TaNbReS6 (Cm)

TaNbReS6 was built from TaNbMoS6 (Cm; itself made from MoS2 by substitution) by replacing Mo by Re.

VASP relaxed the cell in r2SCAN+D3(BJ), with PBE PAW potentials (S, Nb_sv, Ta_pv, Re), a 450 eV cutoff, Gaussian smearing of 0.1 eV. That geometry also served for all-electron LDA (FLEUR).

Computing times, on virtual CPUs of a shared Intel Xeon server
Method | k-points | One run
r2SCAN+D3(BJ) (VASP) | 10×10×10 | not given
r2SCAN+D3(BJ) (GPAW) | 10×10×10 | 34 min on 8 CPUs
LDA (FLEUR) | 10×10×10 | not given
TASK (VASP) | 10×10×10 | not given
One run is the wall time to compute the 9-atom cell from scratch, at fixed geometry with those k-points, plus any analysis of its bands, orbitals and charges, which differs between methods.

A machine-learned potential finds that this structure, once disturbed, distorts and gains at least 38 meV per atom. The formation energy's elemental references include the S8 molecule. The density of states is a broadened average over interpolated bands, and can be 20% or more from the value at the Fermi level itself.

data_TaNbReS6
_symmetry_space_group_name_H-M 'Cm'
_symmetry_Int_Tables_number 8
_cell_length_a 12.378
_cell_length_b 3.326
_cell_length_c 9.699
_cell_angle_alpha 90
_cell_angle_beta 120.02
_cell_angle_gamma 90
loop_
_atom_site_label
_atom_site_fract_x
_atom_site_fract_y
_atom_site_fract_z
S1 0.6514 0 0.0809
S2 0.014 0 0.2526
S3 0.3413 0 0.419
S4 0.672 0 0.5988
S5 0.9997 0 0.7339
S6 0.3218 0 0.9158
Nb1 0.978 0 0.9608
Re1 0.3392 0 0.6756
Ta1 0.6826 0 0.3627

Formation energy (eV/atom): r2SCAN+D3(BJ) gives −1.044
Volume per atom (Å³): r2SCAN+D3(BJ) gives 19.21
Density of states at E_F (states/eV per atom): r2SCAN+D3(BJ) gives 0.25, LDA gives 0.32

It has no band gap in r2SCAN+D3(BJ), and the states at the Fermi level are mainly Re d and S p.